Relaxed structures: CuF2

In CuF2, every Cu atom was replaced by Mn or Fe. Each began in the structure of CuF2, and the atoms and the lattice relaxed within its symmetry.

CuF2 (P42/mnm), spin-polarized, unstable to distortion according to a learned potential, relaxed in PBEsol (GPAW):
{"group": "P4_2/mnm", "cell": {"a": 4.673, "c": 3.111}, "sites": [["Cu", "2b", 0, 0, 0.5], ["F", "4g", 0.1954, 0.8046, 0]]}

MnF2 (P42/mnm), held on the lattice of CuF2, spin-polarized, relaxed in PBEsol (GPAW):
{"group": "P4_2/mnm", "cell": {"a": 4.673, "c": 3.112}, "sites": [["F", "4g", 0.1989, 0.8011, 0], ["Mn", "2b", 0, 0, 0.5]]}
